Relaxed structures: TiMn2Al

In TiMn2Al, every Al atom was replaced by Mg, Ga, Cd or In. Each began in the structure of TiMn2Al, and the atoms and the lattice relaxed within its symmetry.

TiMn2Al (P4/mmm), spin-polarized, relaxed in PBEsol (VASP):
{"group": "P4/mmm", "cell": {"a": 4.073, "c": 3.068}, "sites": [["Al", "1c", 0.5, 0.5, 0], ["Mn", "2e", 0, 0.5, 0.5], ["Ti", "1a", 0, 0, 0]]}

TiMn2Al (P4/mmm), spin-polarized, relaxed in WC (GPAW):
{"group": "P4/mmm", "cell": {"a": 4.081, "c": 3.077}, "sites": [["Al", "1c", 0.5, 0.5, 0], ["Mn", "2e", 0, 0.5, 0.5], ["Ti", "1a", 0, 0, 0]]}

TiMn2Mg (P4/mmm), spin-polarized, relaxed in WC (GPAW) (doubtful):
{"group": "P4/mmm", "cell": {"a": 4.226, "c": 3.124}, "sites": [["Mg", "1c", 0.5, 0.5, 0], ["Mn", "2e", 0, 0.5, 0.5], ["Ti", "1a", 0, 0, 0]]}

TiMn2Ga (P4/mmm), spin-polarized, relaxed in WC (GPAW):
{"group": "P4/mmm", "cell": {"a": 4.024, "c": 3.153}, "sites": [["Ga", "1c", 0.5, 0.5, 0], ["Mn", "2e", 0, 0.5, 0.5], ["Ti", "1a", 0, 0, 0]]}

TiMn2Cd (P4/mmm), spin-polarized, relaxed in WC (GPAW) (doubtful):
{"group": "P4/mmm", "cell": {"a": 4.091, "c": 3.451}, "sites": [["Cd", "1c", 0.5, 0.5, 0], ["Mn", "2e", 0, 0.5, 0.5], ["Ti", "1a", 0, 0, 0]]}

TiMn2In (P4/mmm), spin-polarized, relaxed in WC (GPAW) (doubtful):
{"group": "P4/mmm", "cell": {"a": 4.174, "c": 3.304}, "sites": [["In", "1c", 0.5, 0.5, 0], ["Mn", "2e", 0, 0.5, 0.5], ["Ti", "1a", 0, 0, 0]]}

TiMn2In (P4/mmm), held on the lattice of TiMn2Al, spin-polarized, relaxed in PBEsol (VASP) (doubtful):
{"group": "P4/mmm", "cell": {"a": 4.073, "c": 3.068}, "sites": [["In", "1c", 0.5, 0.5, 0], ["Mn", "2e", 0, 0.5, 0.5], ["Ti", "1a", 0, 0, 0]]}

TiMn2In (P4/mmm), held on the lattice of TiMn2Al, spin-polarized, relaxed in WC (GPAW):
{"group": "P4/mmm", "cell": {"a": 4.082, "c": 3.077}, "sites": [["In", "1c", 0.5, 0.5, 0], ["Mn", "2e", 0, 0.5, 0.5], ["Ti", "1a", 0, 0, 0]]}
